Computed properties of Al4B2N3As3 (P3m1)

The starting structure is that of AlN (P6_3mc), with 1/3 of the Al replaced by B and 1/2 of the N replaced by As in one ordered arrangement.

VASP relaxed the cell in rev-vdW-DF2, with PBE PAW potentials (B, N, Al, As), a 520 eV cutoff, Gaussian smearing of 0.1 eV.

Computing times, on virtual CPUs of a shared server
Method | k-points | One run
rev-vdW-DF2 (VASP) | 13×13×2 | 4.4 min on 8 CPUs
One run is the wall time to compute the 12-atom cell from scratch, at fixed geometry with those k-points, plus any analysis of its bands, orbitals and charges, which differs between methods.

A machine-learned potential finds that this structure, once disturbed, distorts and gains at least 134 meV per atom. The density of states is a broadened average over interpolated bands, and can be 20% or more from the value at the Fermi level itself.

The crystal is trigonal (P3m1). Its primitive cell in fractional coordinates:
a, b, c = 2.977, 2.977, 21.293 Å; α, β, γ = 90°, 90°, 120°
B 0.3333 0.6667 0.4271
B 0.6667 0.3333 0.5246
N 0.6667 0.3333 0.5952
N 0.3333 0.6667 0.4986
N 0.3333 0.6667 0.7152
Al 0.6667 0.3333 0.2429
Al 0.3333 0.6667 0.6279
Al 0.6667 0.3333 0.7495
Al 0.3333 0.6667 0.0075
As 0.6667 0.3333 0.3756
As 0.3333 0.6667 0.1292
As 0.6667 0.3333 0.8667

Method | Formation energy (eV/atom) | Volume per atom (Å³) | Density of states within 0.4 eV of E_F (states/eV per atom)
rev-vdW-DF2 | −0.435 | 13.62 | 0.18

It has no band gap in rev-vdW-DF2.